Computed properties of NaBrF2 (P63/mmc)

NaBrF2 was built from RbBrF2 (P63/mmc) by replacing Rb by Na.

The geometry is from r2SCAN (our DFT code, 500 eV cutoff) under symmetry constraints. Values from the hybrid HSE06 (our DFT code) and PBEsol (VASP) follow a separate relaxation.

Computing times, on virtual CPUs of a shared AMD EPYC server
Method | k-points | One run
r2SCAN (our DFT code) | 7×7×2 | 19 s on 1 CPU
PBEsol (VASP) | 7×7×2 | not given
rSCAN (Quantum ESPRESSO) | 7×7×2 | not given
HSE06 (our DFT code) | 5×5×2 | 35 s on 1 CPU
PBE0-1/3+SOC (our DFT code) | 5×5×2 | 1.7 min on 2 CPUs
One run is the wall time to compute the 8-atom cell from scratch, at fixed geometry with those k-points, plus any analysis of its bands, orbitals and charges, which differs between methods. Semilocal runs correct the energies, forces and stresses of HSE06 (our DFT code) and PBE0-1/3+SOC (our DFT code) for a coarse k-mesh, and a single run's time leaves them out.

The formation energy's elemental references include the Br2 molecule. The HSE06 k-mesh is coarse, which can put its gap about 0.05 eV off.

The crystal is hexagonal (P63/mmc). Its primitive cell in POSCAR format:
NaBrF2
1.0
-1.8824 3.2604 0
-1.8824 -3.2604 0
0 0 11.7836
F Br Na
4 2 2
Direct
0.3333 0.6667 0.0809
0.6667 0.3333 0.9191
0.6667 0.3333 0.5809
0.3333 0.6667 0.4191
0.3333 0.6667 0.25
0.6667 0.3333 0.75
0 0 0
0 0 0.5

Band gap (eV): r2SCAN gives 1.96, HSE06 gives 3.29, PBEsol gives 1.50
Formation energy (eV/atom): r2SCAN gives −1.828, HSE06 gives −1.725, PBEsol gives −1.754
Volume per atom (Å³): r2SCAN gives 18.08, HSE06 gives 18.59, PBEsol gives 18.18
Mean static permittivity: r2SCAN gives 6.3, PBEsol gives 6.1
Harmonic-mean electron mass (m_e): r2SCAN gives 0.836, HSE06 gives 0.771, PBEsol gives 0.808

In r2SCAN the gap is direct; the valence edge is mainly Br p; the conduction edge is mainly Br p and Na s. PBE0-1/3 typically makes a semiconductor's gap 1.1 eV too wide. The hybrid PBE0-1/3+SOC in our DFT code disagrees on the band gap, giving 4.66 eV. LDA in our DFT code disagrees on the volume per atom, giving 16.71 Å³.

At 0 K, r2SCAN finds it unstable, with imaginary vibration at the zone centre (down to 43i cm⁻¹).